Relaxed structures: SnGeSb4Te8

One point defect at a time was put into SnGeSb4Te8: Sb vacancy (site 2 of 4); Sb vacancy (site 3 of 4). The perfect cell has 28 atoms. Its lattice was held, and the atoms relaxed.

SnGeSb4Te8 (Pm), relaxed in r2SCAN+rVV10:
{"group": "Pm", "cell": {"a": 7.419, "b": 4.287, "c": 14.305, "beta": 99.91}, "sites": [["Ge", "1b", 0.9262, 0.5, 0.2897], ["Sb", "1a", 0.001, 0, 0.001], ["Sb", "1a", 0.5745, 0, 0.7207], ["Sb", "1b", 0.0753, 0.5, 0.7244], ["Sb", "1b", 0.5028, 0.5, 0.0069], ["Sn", "1a", 0.4284, 0, 0.2832], ["Te", "1a", 0.1169, 0, 0.3897], ["Te", "1a", 0.2905, 0, 0.8666], ["Te", "1a", 0.7131, 0, 0.1273], ["Te", "1a", 0.8703, 0, 0.604], ["Te", "1b", 0.2045, 0.5, 0.1251], ["Te", "1b", 0.3669, 0.5, 0.6023], ["Te", "1b", 0.6422, 0.5, 0.3941], ["Te", "1b", 0.7874, 0.5, 0.865]]}

A neutral Sb vacancy (site 2 of 4) in SnGeSb4Te8 (Pm), 28-atom cell, relaxed in r2SCAN+rVV10:
27
Lattice="7.419 4.2867 0.0033 -7.419 4.2867 -0.0033 -2.4674 4.2867 14.0909" pbc="T T T"
Sb -0.003 8.573 0.05
Te 1.202 2.193 1.794
Te -2.437 4.287 1.789
Te 1.202 6.38 1.794
Te 4.92 4.287 1.878
Sb -4.949 4.287 3.51
Sb -1.26 2.132 3.881
Sb -1.26 6.442 3.881
Sb 2.474 4.287 4.003
Te -3.733 6.384 5.519
Te 3.686 6.476 5.523
Te 0.006 8.573 5.479
Te -0.031 4.287 5.615
Te -2.359 8.573 8.612
Te -2.422 4.287 8.72
Te -6.205 6.368 8.685
Te 1.214 6.492 8.689
Ge -1.202 6.444 10.069
Ge -1.202 10.703 10.069
Sn -4.895 8.573 10.159
Sn 2.504 8.573 10.504
Te -3.686 6.457 12.302
Te -7.45 8.573 12.258
Te -0.025 8.573 12.287
Te -3.686 10.69 12.302
Sb -6.179 6.434 13.953
Sb 1.241 6.426 13.957

A neutral Sb vacancy (site 2 of 4) in SnGeSb4Te8 (Pm), 28-atom cell, relaxed in rVV10:
27
Lattice="7.6071 4.3915 0.0066 -7.6071 4.3915 -0.0066 -2.5236 4.3915 14.0869" pbc="T T T"
Sb -0.01 8.783 0.036
Te 1.233 2.236 1.837
Te -2.515 4.391 1.839
Te 1.233 6.547 1.837
Te 5.047 4.391 1.917
Sb -5.08 4.391 3.573
Sb -1.294 2.186 3.985
Sb -1.294 6.597 3.985
Sb 2.543 4.391 4.105
Te -3.831 6.537 5.636
Te 3.776 6.637 5.643
Te 0.003 8.783 5.603
Te -0.028 4.391 5.745
Te -6.356 6.531 8.542
Te 1.251 6.643 8.548
Te -2.409 8.783 8.457
Te -2.47 4.391 8.578
Ge -1.224 6.604 9.953
Sn -5.005 8.783 10.035
Ge -1.224 10.962 9.953
Sn 2.577 8.783 10.422
Te -7.631 8.783 12.233
Te -3.773 6.618 12.292
Te -0.024 8.783 12.274
Te -3.773 10.948 12.292
Sb -6.328 6.584 13.949
Sb 1.279 6.59 13.955

A neutral Sb vacancy (site 3 of 4) in SnGeSb4Te8 (Pm), 28-atom cell, relaxed in r2SCAN+rVV10:
27
Lattice="7.419 4.2867 0.0033 -7.419 4.2867 -0.0033 -2.4674 4.2867 14.0909" pbc="T T T"
Sb -0.023 4.291 0.047
Sb -0.023 8.569 0.047
Sb -3.684 2.143 0.06
Te -2.473 4.311 1.777
Te 4.946 4.263 1.78
Te 1.236 6.43 1.8
Te 1.259 2.143 1.873
Sb -1.158 2.143 3.99
Sb 2.437 4.212 4.139
Sb -4.982 4.361 4.136
Te -0.06 4.339 5.507
Te -0.06 8.521 5.507
Te -3.628 6.43 5.579
Te 3.725 6.43 5.684
Te -6.264 6.43 8.472
Te -2.389 4.299 8.6
Te 1.17 6.43 8.595
Te -2.389 8.561 8.6
Ge -1.205 10.717 9.958
Ge -1.207 6.43 10.132
Sn -4.97 8.525 10.124
Sn 2.449 8.622 10.128
Te -3.667 6.43 12.224
Te -7.432 8.575 12.189
Te -0.013 8.572 12.193
Te -3.675 10.717 12.207
Sb 1.242 6.43 13.862

A neutral Sb vacancy (site 3 of 4) in SnGeSb4Te8 (Pm), 28-atom cell, relaxed in rVV10:
27
Lattice="7.6071 4.3915 0.0066 -7.6071 4.3915 -0.0066 -2.5236 4.3915 14.0869" pbc="T T T"
Sb -0.011 4.389 0.026
Sb -0.011 8.785 0.026
Sb 3.827 6.587 0.153
Te -2.533 4.412 1.845
Te 1.289 2.196 1.906
Te 5.074 4.371 1.852
Te 1.255 6.587 1.869
Sb -1.193 2.196 4.056
Sb 2.523 4.328 4.191
Sb -5.084 4.455 4.185
Te -0.04 4.439 5.632
Te -0.04 8.735 5.632
Te -3.699 6.587 5.663
Te 3.83 6.587 5.773
Te -6.444 6.587 8.294
Te -2.45 4.403 8.479
Te 1.19 6.587 8.469
Te -2.45 8.772 8.479
Ge -1.245 10.979 9.853
Sn -5.102 8.727 9.987
Sn 2.505 8.839 9.994
Ge -1.237 6.587 10.076
Te -3.766 6.587 12.24
Te -7.618 8.785 12.193
Te -0.011 8.781 12.2
Te -3.763 10.979 12.208
Sb 1.27 6.587 13.883
